Monoclinic Ag5ScF8 from first principles

Ag5ScF8 was built from Ag5InF8 (C2/m) by replacing In by Sc.

Method
PBEsol: plane-wave DFT (our DFT code), gave the structure
HSE06: hybrid DFT (VASP), at the PBEsol geometry
PET-MAD-S 1.6: machine-learned potential, relaxed for itself
r2SCAN: meta-GGA DFT (our DFT code), relaxed for itself

Computing times, on virtual CPUs of a shared AMD EPYC server
Method | k-points | One run
PBEsol (our DFT code) | 5×5×4 | 55 s on 1 CPU
r2SCAN (our DFT code) | 5×5×4 | 53 s on 1 CPU
M06-SX (VASP) | 3×3×2 | not given
HSE06 (VASP) | 3×3×2 | not given
PET-MAD-S 1.6 | n/a | under 1 s on 1 CPU
One run is the wall time to compute the 14-atom cell from scratch, at fixed geometry with those k-points, plus any analysis of its bands, orbitals and charges, which differs between methods.

Structure
The crystal is monoclinic (C2/m). Its primitive cell in extended XYZ format, in Å:
14
Lattice="4.8237 -3.6651 0.0506 4.8237 3.6651 0.0506 -3.5174 0 6.0442" pbc="T T T"
F -0.405 0 4.525
F 6.535 0 1.62
F 2.037 0 1.291
F 4.093 0 4.854
F 4.115 -2.276 2.048
F 2.015 2.276 4.098
F 2.015 -2.276 4.098
F 4.115 2.276 2.048
Ag 0 0 0
Ag 2.412 1.833 0.025
Ag 2.412 -1.833 0.025
Ag 1.795 0 3.674
Ag 4.335 0 2.472
Sc -1.759 0 3.022

Sc has 6 F at 2.02 Å.

Stability
At 0 K, PBEsol finds a vibration that is very soft or unstable.

Properties
Property | PBEsol | HSE06 | PET-MAD-S 1.6 | r2SCAN
Band gap (eV) | 0.67 | 2.61 | n/a | 1.30
Formation energy (eV/atom) | −1.705 | n/a | −2.020 | −2.007
Volume per atom (Å³) | 15.36 | n/a | 15.41 | 15.46
Bulk modulus (GPa) | 44 | n/a | 48 | 47
Harmonic-mean electron mass (m_e) | 0.550 | n/a | n/a | 0.549
Long-wavelength refractive index | n/a | n/a | n/a | 1.74
Shear modulus (GPa) | 6 | n/a | 7 | 7
Debye temperature from elasticity (K) | 142 | n/a | 155 | 150

In PBEsol the gap is nearly direct; the valence edge is mainly Ag d and F p; the conduction edge is mainly Ag s.